Relaxed structures: BaCuSn3

Films of BaCuSn3 with (100) faces were cut to different thicknesses. Each has the bulk's composition, and bare surfaces. Indices refer to the conventional cell of the ordered crystal (I4mm). The in-plane lattice was held at the bulk's, and all atoms relaxed.

BaCuSn3 (I4mm), relaxed in PBEsol (GPAW):
{"group": "I4mm", "cell": {"a": 4.901, "c": 10.845}, "sites": [["Ba", "2a", 0, 0, 0.9998], ["Cu", "2a", 0, 0, 0.6502], ["Sn", "2a", 0, 0, 0.4111], ["Sn", "4b", 0, 0.5, 0.2488]]}

The (100) surface of BaCuSn3 (I4mm), 4.9 Å film, relaxed in PBEsol (GPAW):
10
Lattice="4.901 0 0 0 10.843 0 0 0 15.4458" pbc="T T F"
Sn 0 2.632 6.229
Ba 2.451 5.471 6.428
Sn 2.451 0.949 6.468
Sn 0 8.188 6.55
Cu 2.451 9.232 6.908
Cu 0 3.81 8.538
Sn 2.451 2.766 8.895
Ba 0 0.05 9.018
Sn 0 6.37 8.978
Sn 2.451 8.053 9.217

The (100) surface of BaCuSn3 (I4mm), 7.3 Å film, relaxed in PBEsol (GPAW):
15
Lattice="4.901 0 0 0 10.843 0 0 0 17.8917" pbc="T T F"
Sn 2.451 1.007 6.419
Sn 0 2.727 6.464
Sn 0 8.205 6.458
Ba 2.451 5.371 6.555
Cu 2.451 9.262 6.698
Sn 2.451 2.653 8.946
Cu 0 3.766 8.946
Sn 0 6.369 8.946
Sn 2.451 8.092 8.946
Ba 0 10.809 8.946
Cu 2.451 9.262 11.193
Ba 2.451 5.371 11.337
Sn 0 2.727 11.428
Sn 0 8.205 11.434
Sn 2.451 1.007 11.473

The (100) surface of BaCuSn3 (I4mm), 9.8 Å film, relaxed in PBEsol (GPAW):
20
Lattice="4.901 0 0 0 10.843 0 0 0 20.3375" pbc="T T F"
Sn 2.451 1.017 6.445
Sn 0 2.727 6.444
Sn 0 8.217 6.536
Ba 2.451 5.401 6.571
Cu 2.451 9.285 6.769
Sn 2.451 2.704 8.903
Cu 0 3.767 8.935
Sn 0 6.349 8.908
Sn 2.451 8.083 9.009
Ba 0 10.815 8.995
Sn 0 2.661 11.328
Ba 2.451 5.393 11.343
Sn 2.451 0.928 11.43
Sn 0 8.125 11.435
Cu 2.451 9.189 11.403
Cu 0 3.863 13.569
Sn 2.451 2.795 13.801
Ba 0 10.822 13.766
Sn 0 6.438 13.893
Sn 2.451 8.148 13.893
